Relaxed structures: La3SiI5

Films of La3SiI5 were cut with (001), (010) or (100) faces. Each has the bulk's composition, and bare surfaces. Indices refer to the conventional cell of the ordered crystal (P-1). The in-plane lattice was held at the bulk's, and all atoms relaxed.

La3SiI5 (P-1), relaxed in r2SCAN (VASP):
{"group": "P-1", "cell": {"a": 8.503, "b": 9.954, "c": 10.088, "alpha": 107.93, "beta": 96.36, "gamma": 105.25}, "sites": [["I", "2i", 0.0981, 0.3781, 0.8223], ["I", "2i", 0.1599, 0.7197, 0.6277], ["I", "2i", 0.255, 0.0835, 0.4675], ["I", "2i", 0.3583, 0.4773, 0.286], ["I", "2i", 0.4586, 0.82, 0.0872], ["La", "2i", 0.0153, 0.7091, 0.9113], ["La", "2i", 0.1113, 0.0441, 0.7626], ["La", "2i", 0.4376, 0.174, 0.2256], ["Si", "2i", 0.1289, 0.0389, 0.0585]]}

The (001) surface of La3SiI5 (P-1), 9.1 Å film, relaxed in r2SCAN (VASP):
18
Lattice="8.5028 0.0368 0 -2.6616 9.5922 0 0 0 21.5363" pbc="T T F"
I 2.762 2.855 6.412
I -1.211 5.028 7.211
I 2.8 7.239 8.028
La 0.313 2.464 8.536
La 4.313 4.524 8.632
I -1.405 9.035 9.144
I 5.627 1.68 9.915
La 0.346 6.173 9.876
Si 2.256 3.863 10.266
Si 0.344 3.546 11.271
I 5.475 5.765 11.621
La 2.254 1.235 11.66
I 1.344 7.966 12.393
La 6.789 2.921 12.904
La 2.287 4.944 13.001
I 8.303 0.206 13.508
I 3.811 2.38 14.325
I -0.162 4.554 15.125

The (001) surface of La3SiI5 (P-1), 9.1 Å film, relaxed in PBEsol (VASP):
18
Lattice="8.3355 0.0007 0 -2.6492 9.4116 0 0 0 21.5363" pbc="T T F"
I 2.685 2.805 6.484
I -1.15 4.961 7.243
I 2.711 7.128 8.112
La 0.268 2.405 8.555
La 4.254 4.458 8.651
I -1.447 8.843 9.15
I 5.476 1.622 9.932
La 0.284 6.072 9.916
Si 2.206 3.799 10.254
Si 0.312 3.45 11.282
La 2.234 1.177 11.621
I 5.378 5.628 11.605
I 1.316 7.818 12.386
La 6.6 2.792 12.885
La 2.25 4.845 12.981
I 8.143 0.122 13.425
I 3.668 2.288 14.294
I -0.167 4.444 15.052

The (010) surface of La3SiI5 (P-1), 8.7 Å film, relaxed in r2SCAN (VASP):
18
Lattice="10.0867 0.0872 0 -1.016 8.4422 0 0 0 21.5598" pbc="T T F"
I 4.357 4.81 6.522
I 0.272 2.806 7.415
I 6.3 0.986 8.219
La 3.269 2.226 8.199
I 1.256 7.22 9.099
La 4.516 6.378 9.257
I 7.433 5.134 9.991
La 0.566 3.928 10.37
Si 3.548 4.153 10.437
Si 2.894 2.187 11.123
La 5.876 2.412 11.189
I 9.096 1.292 11.569
La 0.911 8.403 12.303
I 4.17 7.562 12.461
I 0.142 5.354 13.34
La 3.173 4.113 13.36
I 6.17 3.534 14.145
I 2.085 1.53 15.038

The (010) surface of La3SiI5 (P-1), 8.7 Å film, relaxed in PBEsol (VASP):
18
Lattice="9.8565 -0.0013 0 -1.0654 8.2672 0 0 0 21.5598" pbc="T T F"
I 4.202 4.689 6.592
I 0.197 2.724 7.47
I 6.173 1.011 8.223
La 3.157 2.131 8.225
I 1.167 7.041 9.121
La 4.388 6.276 9.273
I 7.24 4.999 10.015
La 0.495 3.841 10.38
Si 3.455 4.051 10.431
Si 2.787 2.095 11.129
La 5.746 2.305 11.18
I 8.858 1.146 11.545
La 0.788 8.137 12.287
I 4.009 7.373 12.439
La 3.084 4.015 13.335
I 0.068 5.135 13.337
I 6.044 3.422 14.09
I 2.039 1.457 14.968

The (100) surface of La3SiI5 (P-1), 7.8 Å film, relaxed in r2SCAN (VASP):
18
Lattice="9.9545 0.0536 0 -3.1533 9.5814 0 0 0 20.1108" pbc="T T F"
I -0.631 2.048 6.469
La 2.178 3.511 6.681
I 5.275 3.991 7.129
I 1.143 6.256 7.762
I 7.229 7.768 8.786
Si 2.391 2.101 8.954
I 6.385 0.043 9.408
La 0.085 8.897 9.552
La 9.592 1.108 9.752
La 4.985 2.843 10.358
La 1.384 4.582 10.559
I 8.192 3.908 10.703
Si 2.231 1.796 11.157
I 4.194 5.764 11.325
I 0.326 7.223 12.349
I 6.148 9.542 12.982
La 2.444 0.386 13.43
I 5.253 1.85 13.641

The (100) surface of La3SiI5 (P-1), 7.8 Å film, relaxed in PBEsol (VASP):
18
Lattice="9.7774 -0.0005 0 -3.148 9.3403 0 0 0 20.1108" pbc="T T F"
I -0.642 1.965 6.54
La 2.134 3.416 6.687
I 5.195 3.85 7.183
I 1.071 6.086 7.766
I 7.02 7.469 8.8
Si 2.336 2.042 8.956
I 3.112 9.316 9.404
La 0.017 8.614 9.574
La 9.384 1.016 9.76
La 4.913 2.751 10.351
La 1.354 4.494 10.537
I 8.036 3.792 10.707
Si 2.184 1.726 11.155
I 4.128 5.639 11.311
I 0.3 7.022 12.345
I 5.953 9.258 12.927
La 2.385 0.352 13.424
I 5.161 1.803 13.57
